Relaxed structures: TiSiO4

In TiSiO4, one Ti atom in 4 was replaced by Ga, Nb or Ta. All runs used one cell of 24 atoms, in which the atoms and the lattice relaxed.

Ga substituting for Ti in TiSiO4 (Cmmm), 1 in 4, relaxed in LDA (VASP):
{"group": "Immm", "cell": {"a": 6.177, "b": 6.24, "c": 11.077}, "sites": [["Ga", "2d", 0, 0.5, 0], ["O", "4g", 0, 0.184, 0], ["O", "4h", 0, 0.1844, 0.5], ["O", "8l", 0, 0.1841, 0.2489], ["O", "8m", 0.2105, 0.5, 0.3749], ["O", "8m", 0.2158, 0.5, 0.1276], ["Si", "4i", 0, 0, 0.1236], ["Si", "4i", 0, 0, 0.3749], ["Ti", "2b", 0, 0.5, 0.5], ["Ti", "4j", 0, 0.5, 0.246]]}

Nb substituting for Ti in TiSiO4 (Cmmm), 1 in 4, relaxed in LDA (VASP):
{"group": "Immm", "cell": {"a": 6.263, "b": 6.277, "c": 11.085}, "sites": [["Nb", "2d", 0, 0.5, 0], ["O", "4g", 0, 0.1822, 0], ["O", "4h", 0, 0.1834, 0.5], ["O", "8l", 0, 0.1846, 0.2498], ["O", "8m", 0.2152, 0.5, 0.3757], ["O", "8m", 0.216, 0.5, 0.1267], ["Si", "4i", 0, 0, 0.1273], ["Si", "4i", 0, 0, 0.3747], ["Ti", "2b", 0, 0.5, 0.5], ["Ti", "4j", 0, 0.5, 0.2553]]}

Ta substituting for Ti in TiSiO4 (Cmmm), 1 in 4, relaxed in LDA (VASP):
{"group": "Immm", "cell": {"a": 6.263, "b": 6.277, "c": 11.104}, "sites": [["O", "4g", 0, 0.1823, 0], ["O", "4h", 0, 0.1833, 0.5], ["O", "8l", 0, 0.1846, 0.2503], ["O", "8m", 0.215, 0.5, 0.1268], ["O", "8m", 0.2165, 0.5, 0.3756], ["Si", "4i", 0, 0, 0.1276], ["Si", "4i", 0, 0, 0.3746], ["Ta", "2d", 0, 0.5, 0], ["Ti", "2b", 0, 0.5, 0.5], ["Ti", "4j", 0, 0.5, 0.2575]]}
